Relaxed structures: WGeSi

A uniaxial stress strained WGeSi along [010]. Positive strain is tensile. Indices refer to the conventional cell of the ordered crystal (Cm). On the tetragonal axes of the simpler crystal in which Si and Ge aren't told apart, [010] is of the type <110>. The atoms and the rest of the lattice relaxed, so that the only stress is the imposed one.

WGeSi (Cm), relaxed in LDA (GPAW):
{"group": "Cm", "cell": {"a": 12.139, "b": 4.578, "c": 4.583, "beta": 100.97}, "sites": [["Ge", "2a", 0.0575, 0.5, 0.7801], ["Ge", "2a", 0.3883, 0.5, 0.4505], ["Ge", "2a", 0.4429, 0, 0.2163], ["Si", "2a", 0.1148, 0, 0.5498], ["Si", "2a", 0.2189, 0, 0.112], ["Si", "2a", 0.2787, 0.5, 0.8871], ["W", "2a", 0.0019, 0, 0.0005], ["W", "2a", 0.1685, 0.5, 0.3334], ["W", "2a", 0.3286, 0, 0.6703]]}

WGeSi (Cm), +1% uniaxial strain along [010], relaxed in LDA (GPAW):
{"group": "Cm", "cell": {"a": 12.121, "b": 4.623, "c": 4.576, "beta": 100.93}, "sites": [["Ge", "2a", 0.0571, 0.5, 0.7836], ["Ge", "2a", 0.1117, 0, 0.5497], ["Ge", "2a", 0.4426, 0, 0.2197], ["Si", "2a", 0.2213, 0, 0.1132], ["Si", "2a", 0.2811, 0.5, 0.8877], ["Si", "2a", 0.3853, 0.5, 0.4502], ["W", "2a", 0.1713, 0.5, 0.3302], ["W", "2a", 0.3315, 0, 0.6665], ["W", "2a", 0.4981, 0.5, 0.9993]]}

WGeSi (Cm), +2% uniaxial strain along [010], relaxed in LDA (GPAW):
{"group": "Cm", "cell": {"a": 12.104, "b": 4.669, "c": 4.569, "beta": 100.9}, "sites": [["Ge", "2a", 0.0571, 0.5, 0.7835], ["Ge", "2a", 0.1117, 0, 0.5498], ["Ge", "2a", 0.4427, 0, 0.2196], ["Si", "2a", 0.2212, 0, 0.1134], ["Si", "2a", 0.2811, 0.5, 0.8875], ["Si", "2a", 0.3853, 0.5, 0.4501], ["W", "2a", 0.1712, 0.5, 0.3306], ["W", "2a", 0.3315, 0, 0.6663], ["W", "2a", 0.4981, 0.5, 0.9992]]}

WGeSi (Cm), +3% uniaxial strain along [010], relaxed in LDA (GPAW):
{"group": "Cm", "cell": {"a": 12.089, "b": 4.715, "c": 4.563, "beta": 100.87}, "sites": [["Ge", "2a", 0.0573, 0.5, 0.7805], ["Ge", "2a", 0.3883, 0.5, 0.4501], ["Ge", "2a", 0.4429, 0, 0.2166], ["Si", "2a", 0.1146, 0, 0.55], ["Si", "2a", 0.2189, 0, 0.1126], ["Si", "2a", 0.2788, 0.5, 0.8865], ["W", "2a", 0.0019, 0, 0.0009], ["W", "2a", 0.1685, 0.5, 0.3338], ["W", "2a", 0.3288, 0, 0.669]]}

WGeSi (Cm), +3% uniaxial strain along [010], other dimensions held, relaxed in LDA (GPAW):
{"group": "Cm", "cell": {"a": 12.139, "b": 4.715, "c": 4.583, "beta": 100.97}, "sites": [["Ge", "2a", 0.057, 0.5, 0.7837], ["Ge", "2a", 0.1118, 0, 0.5497], ["Ge", "2a", 0.4427, 0, 0.2192], ["Si", "2a", 0.2212, 0, 0.1139], ["Si", "2a", 0.2812, 0.5, 0.8872], ["Si", "2a", 0.3853, 0.5, 0.4503], ["W", "2a", 0.1713, 0.5, 0.3308], ["W", "2a", 0.3315, 0, 0.6662], ["W", "2a", 0.4981, 0.5, 0.9991]]}
